Relaxed structures: Fe2Co3Ni3

Shear strain was applied to Fe2Co3Ni3 between [001] and [010]. The strain is the decrease of the right angle between them, in hundredths of a radian. Indices refer to the conventional cell of the ordered crystal (Pmc21). On the cubic axes of the simpler crystal in which Co and Ni aren't told apart, [001] is of the type <110> and [010] is of the type <110>. Only the atoms relaxed in the strained cells.

Fe2Co3Ni3 (Pmc21), +1.8% shear strain between [001] and [010], spin-polarized, relaxed in PBEsol (VASP):
{"group": "Pm", "cell": {"a": 4.906, "b": 3.504, "c": 9.817, "beta": 91.03}, "sites": [["Co", "1a", 0.4989, 0, 0.873], ["Co", "1a", 0.9991, 0, 0.1268], ["Co", "1b", 0.2496, 0.5, 0.5007], ["Co", "1b", 0.2522, 0.5, 0.7503], ["Co", "1b", 0.7495, 0.5, 0.4993], ["Co", "1b", 0.7509, 0.5, 0.2499], ["Fe", "1a", 0.0013, 0, 0.8751], ["Fe", "1a", 0.4988, 0, 0.6241], ["Fe", "1a", 0.5014, 0, 0.1252], ["Fe", "1a", 0.9987, 0, 0.3756], ["Ni", "1a", 0.4984, 0, 0.3749], ["Ni", "1a", 0.9982, 0, 0.6252], ["Ni", "1b", 0.2497, 0.5, 0.0009], ["Ni", "1b", 0.2511, 0.5, 0.2504], ["Ni", "1b", 0.7499, 0.5, 0.9993], ["Ni", "1b", 0.7523, 0.5, 0.7494]]}

Fe2Co3Ni3 (Pmc21), +3.6% shear strain between [001] and [010], spin-polarized, relaxed in PBEsol (VASP):
{"group": "Pm", "cell": {"a": 4.907, "b": 3.504, "c": 9.819, "beta": 92.06}, "sites": [["Co", "1a", 0.4995, 0, 0.873], ["Co", "1a", 0.9991, 0, 0.1266], ["Co", "1b", 0.2492, 0.5, 0.5006], ["Co", "1b", 0.2535, 0.5, 0.7504], ["Co", "1b", 0.7491, 0.5, 0.4993], ["Co", "1b", 0.7494, 0.5, 0.25], ["Fe", "1a", 0.002, 0, 0.8753], ["Fe", "1a", 0.499, 0, 0.624], ["Fe", "1a", 0.5012, 0, 0.1253], ["Fe", "1a", 0.998, 0, 0.3754], ["Ni", "1a", 0.4979, 0, 0.3749], ["Ni", "1a", 0.9984, 0, 0.6252], ["Ni", "1b", 0.2499, 0.5, 0.2503], ["Ni", "1b", 0.2501, 0.5, 0.0009], ["Ni", "1b", 0.7503, 0.5, 0.9994], ["Ni", "1b", 0.7534, 0.5, 0.7494]]}

Fe2Co3Ni3 (Pmc21), +5.4% shear strain between [001] and [010], spin-polarized, relaxed in PBEsol (VASP):
{"group": "Pm", "cell": {"a": 4.908, "b": 3.504, "c": 9.821, "beta": 93.09}, "sites": [["Co", "1a", 0.4999, 0, 0.8729], ["Co", "1a", 0.9994, 0, 0.1264], ["Co", "1b", 0.2488, 0.5, 0.5005], ["Co", "1b", 0.2542, 0.5, 0.7505], ["Co", "1b", 0.7485, 0.5, 0.2502], ["Co", "1b", 0.7486, 0.5, 0.4994], ["Fe", "1a", 0.0025, 0, 0.8754], ["Fe", "1a", 0.4989, 0, 0.624], ["Fe", "1a", 0.5014, 0, 0.1255], ["Fe", "1a", 0.9975, 0, 0.3751], ["Ni", "1a", 0.4976, 0, 0.375], ["Ni", "1a", 0.9981, 0, 0.6251], ["Ni", "1b", 0.249, 0.5, 0.2501], ["Ni", "1b", 0.2505, 0.5, 0.0009], ["Ni", "1b", 0.7509, 0.5, 0.9995], ["Ni", "1b", 0.7541, 0.5, 0.7493]]}
